Relaxed structures: InGa5N6

One point defect at a time was put into InGa5N6: N vacancy (site 5 of 6); Ga vacancy (site 2 of 5); In-on-Ga antisite (site 3 of 5). The perfect cell has 24 atoms. Its lattice was held, and the atoms relaxed.

A neutral N vacancy (site 5 of 6) in InGa5N6 (Pm), 24-atom cell, relaxed in PBE (VASP):
23
Lattice="0 -6.5426 0 5.6821 -3.2713 -0.0029 -0.0041 3.2713 8.0337" pbc="T T T"
N 1.893 -6.537 0.541
N 1.893 -3.277 0.541
N 4.725 -8.178 0.628
N 4.732 -4.907 0.666
Ga 4.674 -1.636 2.611
In 1.784 -6.373 2.741
Ga 4.74 -4.907 2.675
In 1.784 -3.441 2.741
N 3.893 -6.55 3.366
N 3.893 -3.264 3.366
N 0.849 -1.636 3.445
Ga 3.83 -6.557 5.341
Ga 3.83 -3.257 5.341
Ga 0.951 -1.636 5.396
Ga 1.001 1.636 5.467
N 2.905 -4.907 5.996
N 0.014 -3.282 6.036
N 2.866 -1.636 5.983
N 0.014 0.011 6.036
Ga 2.839 -4.907 8.002
Ga 5.671 -3.264 8.023
Ga 2.851 -1.636 7.969
Ga 5.671 -0.007 8.023

A neutral Ga vacancy (site 2 of 5) in InGa5N6 (Pm), 24-atom cell, spin-polarized, relaxed in PBE (VASP):
23
Lattice="0 -6.5426 0 5.6821 -3.2713 -0.0029 -0.0041 3.2713 8.0337" pbc="T T T"
Ga 0.006 0 0.016
N 1.902 -3.271 0.505
N 1.919 -6.543 0.596
N 4.744 -8.189 0.656
N 4.744 -4.896 0.656
Ga 4.762 -4.879 2.663
In 1.891 -3.271 2.662
Ga 4.762 -1.664 2.663
In 1.909 0 2.764
N 3.945 -6.543 3.118
N 3.9 -3.271 3.366
N 0.82 -4.899 3.478
N 0.82 -1.644 3.478
Ga 3.814 -3.271 5.326
Ga 0.878 -1.632 5.412
Ga 0.878 1.632 5.412
N 2.722 -4.716 6.047
N 2.722 -1.826 6.047
N 0.16 -3.271 6.14
N 5.646 -3.271 6.052
Ga 2.861 -4.903 7.974
Ga 5.662 -3.271 8.015
Ga 2.861 -1.639 7.974

A neutral In-on-Ga antisite (site 3 of 5) in InGa5N6 (Pm), 24-atom cell, relaxed in PBE (VASP):
24
Lattice="0 -6.5426 0 5.6821 -3.2713 -0.0029 -0.0041 3.2713 8.0337" pbc="T T T"
Ga 5.669 -6.538 0.004
Ga 5.669 -3.276 0.004
N 1.848 -6.64 0.564
N 1.848 -3.174 0.564
N 4.733 -8.178 0.679
N 4.85 -4.907 0.735
Ga 4.755 -4.907 2.695
In 1.885 -3.257 2.7
Ga 4.739 -1.636 2.685
In 1.885 -0.014 2.7
N 3.905 -6.535 3.359
N 3.905 -3.279 3.359
N 0.82 -4.907 3.481
N 0.809 -1.636 3.497
Ga 3.816 -6.531 5.314
Ga 3.816 -3.283 5.314
Ga 0.899 -1.636 5.41
Ga 0.917 1.636 5.425
N 2.844 -1.636 5.813
N 2.851 -4.907 5.974
N 5.655 -6.545 6.073
N 5.655 -3.269 6.073
In 2.876 -1.636 7.948
Ga 2.855 -4.907 7.962
